Relaxed structures: BaCuZnAl

In BaCuZnAl, every Cu atom was replaced by Li or Co. Each began in the structure of BaCuZnAl, and the atoms and the lattice relaxed within its symmetry.

BaCuZnAl (R3m), relaxed in PBEsol (VASP):
{"group": "R3m", "cell": {"a": 4.316, "c": 17.305}, "sites": [["Al", "3a", 0, 0, 0.4911], ["Ba", "3a", 0, 0, 0.9996], ["Cu", "3a", 0, 0, 0.814], ["Zn", "3a", 0, 0, 0.1899]]}

BaCuZnAl (R3m), relaxed in GAM (VASP):
{"group": "R3m", "cell": {"a": 4.457, "c": 17.393}, "sites": [["Al", "3a", 0, 0, 0.4932], ["Ba", "3a", 0, 0, 0.0008], ["Cu", "3a", 0, 0, 0.8086], ["Zn", "3a", 0, 0, 0.1921]]}

BaCuZnAl (R3m), relaxed in vdW-DF (SIESTA):
{"group": "R3m", "cell": {"a": 4.43, "c": 17.654}, "sites": [["Al", "3a", 0, 0, 0.5106], ["Ba", "3a", 0, 0, 0.9995], ["Cu", "3a", 0, 0, 0.1888], ["Zn", "3a", 0, 0, 0.8065]]}

BaLiZnAl (R3m), relaxed in PBEsol (VASP):
{"group": "R3m", "cell": {"a": 4.522, "c": 17.132}, "sites": [["Al", "3a", 0, 0, 0.5087], ["Ba", "3a", 0, 0, 0.9937], ["Li", "3a", 0, 0, 0.8045], ["Zn", "3a", 0, 0, 0.1878]]}

BaLiZnAl (R3m), relaxed in GAM (VASP):
{"group": "R3m", "cell": {"a": 4.624, "c": 16.907}, "sites": [["Al", "3a", 0, 0, 0.5062], ["Ba", "3a", 0, 0, 0.9932], ["Li", "3a", 0, 0, 0.8012], ["Zn", "3a", 0, 0, 0.194]]}

BaLiZnAl (R3m), relaxed in vdW-DF (SIESTA):
{"group": "R3m", "cell": {"a": 4.616, "c": 17.658}, "sites": [["Al", "3a", 0, 0, 0.5102], ["Ba", "3a", 0, 0, 0.9939], ["Li", "3a", 0, 0, 0.8035], ["Zn", "3a", 0, 0, 0.1869]]}

BaCoZnAl (R3m), relaxed in PBEsol (VASP):
{"group": "R3m", "cell": {"a": 4.26, "c": 16.85}, "sites": [["Al", "3a", 0, 0, 0.5126], ["Ba", "3a", 0, 0, 0.9996], ["Co", "3a", 0, 0, 0.1807], ["Zn", "3a", 0, 0, 0.8125]]}

BaCoZnAl (R3m), relaxed in GAM (VASP):
{"group": "R3m", "cell": {"a": 4.356, "c": 17.017}, "sites": [["Al", "3a", 0, 0, 0.4844], ["Ba", "3a", 0, 0, 0.0071], ["Co", "3a", 0, 0, 0.8117], ["Zn", "3a", 0, 0, 0.1914]]}

BaCoZnAl (R3m), relaxed in vdW-DF (SIESTA):
{"group": "R3m", "cell": {"a": 4.335, "c": 17.411}, "sites": [["Al", "3a", 0, 0, 0.4857], ["Ba", "3a", 0, 0, 0.0021], ["Co", "3a", 0, 0, 0.8165], ["Zn", "3a", 0, 0, 0.1902]]}

BaLiZnAl (R3m), held on the lattice of BaCuZnAl, relaxed in r2SCAN (VASP):
{"group": "R3m", "cell": {"a": 4.349, "c": 17.598}, "sites": [["Al", "3a", 0, 0, 0.5088], ["Ba", "3a", 0, 0, 0.9939], ["Li", "3a", 0, 0, 0.8055], ["Zn", "3a", 0, 0, 0.1865]]}

BaLiZnAl (R3m), held on the lattice of BaCuZnAl, relaxed in PBEsol (VASP):
{"group": "R3m", "cell": {"a": 4.315, "c": 17.298}, "sites": [["Al", "3a", 0, 0, 0.509], ["Ba", "3a", 0, 0, 0.9944], ["Li", "3a", 0, 0, 0.8025], ["Zn", "3a", 0, 0, 0.1886]]}

BaLiZnAl (R3m), held on the lattice of BaCuZnAl, relaxed in GAM (VASP):
{"group": "R3m", "cell": {"a": 4.457, "c": 17.384}, "sites": [["Al", "3a", 0, 0, 0.5041], ["Ba", "3a", 0, 0, 0.9956], ["Li", "3a", 0, 0, 0.8017], ["Zn", "3a", 0, 0, 0.1932]]}

BaLiZnAl (R3m), held on the lattice of BaCuZnAl, relaxed in vdW-DF (SIESTA):
{"group": "R3m", "cell": {"a": 4.43, "c": 17.656}, "sites": [["Al", "3a", 0, 0, 0.5098], ["Ba", "3a", 0, 0, 0.9947], ["Li", "3a", 0, 0, 0.8026], ["Zn", "3a", 0, 0, 0.1876]]}
